Monoclinic MoSi3C4 from first principles

The starting structure is that of SiC (F-43m), with 1/4 of the Si replaced by Mo in one ordered arrangement.

Method
Structure relaxed by PBE in a DFT program. Relaxed separately: the machine-learned potential MACE-MPA-0.

Computing times, on virtual CPUs of a shared Intel Xeon (Granite Rapids) server
Method | k-points | One run
PBE | 10×6×10 | 3 min on 2 CPUs
MACE-MPA-0 | n/a | under 1 s on 1 CPU
One run is the wall time to compute the 16-atom cell from scratch, at fixed geometry with those k-points, plus any analysis of its bands, orbitals and charges, which differs between methods.

The density of states is a broadened average over interpolated bands, and can be 20% or more from the value at the Fermi level itself. The formation energy's elemental references include diamond-cubic C. The k-mesh alone can make changes of about 3% in the density of states, so its trend here is hardly resolved. A review of the runs doubts the density of states, as the average over energy may be far from the value at the Fermi level itself, and can even change the other way.

Structure
The crystal is monoclinic (Cm). Its primitive cell in fractional coordinates:
a, b, c = 3.151, 5.524, 10.533 Å; α, β, γ = 98.34°, 98.6°, 90°
C 0.0047 0.98 0.0094
C 0.5015 0.477 0.003
C 0.8687 0.6324 0.7374
C 0.249 0.7671 0.498
C 0.6254 0.8762 0.2508
C 0.3849 0.0785 0.7698
C 0.7449 0.281 0.4898
C 0.1244 0.3795 0.2488
Si 0.9138 0.9528 0.8277
Si 0.6526 0.2246 0.3052
Si 0.0312 0.3303 0.0623
Si 0.7779 0.6235 0.5558
Si 0.156 0.7283 0.3119
Si 0.5324 0.8252 0.0649
Mo 0.395 0.4487 0.79
Mo 0.2876 0.1447 0.5753

Properties
Method | Formation energy (eV/atom) | Volume per atom (Å³) | Bulk modulus (GPa) | Density of states within 0.4 eV of E_F (states/eV per atom)
PBE | 0.097 | 11.21 | n/a | 0.23
MACE-MPA-0 | 0.013 | 11.05 | 185 | n/a

It has no band gap in PBE, and the states at the Fermi level are mainly Mo d.

Stability
At 0 K, MACE-MPA-0 finds no imaginary vibration in a supercell of 64 atoms. In PBE it is unstable against its elements.